Relaxed structures: In3V3N8

Biaxial strain was applied to In3V3N8 in the (0001) plane. Positive strain is tensile. Indices refer to the conventional cell of the ordered crystal (P-6). The atoms and the rest of the lattice relaxed, so that the only stress is the imposed one.

In3V3N8 (P-6), unstable to distortion according to a learned potential, relaxed in PBE (VASP):
{"group": "P-6", "cell": {"a": 8.664, "c": 3.29}, "sites": [["In", "3j", 0.3994, 0.2437, 0], ["N", "1d", "1/3", "2/3", 0.5], ["N", "1e", "2/3", "1/3", 0], ["N", "3j", 0.0476, 0.3599, 0], ["N", "3k", 0.0253, 0.7128, 0.5], ["V", "3k", 0.1648, 0.4206, 0.5]]}

In3V3N8 (P-6), -0.8% biaxial strain in the (0001) plane, relaxed in PBE (VASP):
{"group": "P-6", "cell": {"a": 8.595, "c": 3.306}, "sites": [["In", "3j", 0.3986, 0.246, 0], ["N", "1d", "1/3", "2/3", 0.5], ["N", "1e", "2/3", "1/3", 0], ["N", "3j", 0.0457, 0.3614, 0], ["N", "3k", 0.0267, 0.7164, 0.5], ["V", "3k", 0.1616, 0.4204, 0.5]]}

In3V3N8 (P-6), -1.6% biaxial strain in the (0001) plane, relaxed in PBE (VASP):
{"group": "P-6", "cell": {"a": 8.525, "c": 3.321}, "sites": [["In", "3j", 0.3978, 0.2486, 0], ["N", "1d", "1/3", "2/3", 0.5], ["N", "1e", "2/3", "1/3", 0], ["N", "3j", 0.0436, 0.3632, 0], ["N", "3k", 0.0283, 0.7205, 0.5], ["V", "3k", 0.1582, 0.4203, 0.5]]}

In3V3N8 (P-6), -2.4% biaxial strain in the (0001) plane, relaxed in PBE (VASP):
{"group": "P-6", "cell": {"a": 8.456, "c": 3.338}, "sites": [["In", "3j", 0.3969, 0.2513, 0], ["N", "1d", "1/3", "2/3", 0.5], ["N", "1e", "2/3", "1/3", 0], ["N", "3j", 0.0417, 0.3652, 0], ["N", "3k", 0.0297, 0.7248, 0.5], ["V", "3k", 0.1548, 0.4201, 0.5]]}

In3V3N8 (P-6), -2.4% biaxial strain in the (0001) plane, other dimensions held, relaxed in PBE (VASP):
{"group": "P-6", "cell": {"a": 8.456, "c": 3.289}, "sites": [["In", "3j", 0.398, 0.2537, 0], ["N", "1d", "1/3", "2/3", 0.5], ["N", "1e", "2/3", "1/3", 0], ["N", "3j", 0.0377, 0.3661, 0], ["N", "3k", 0.0321, 0.7284, 0.5], ["V", "3k", 0.1537, 0.4211, 0.5]]}
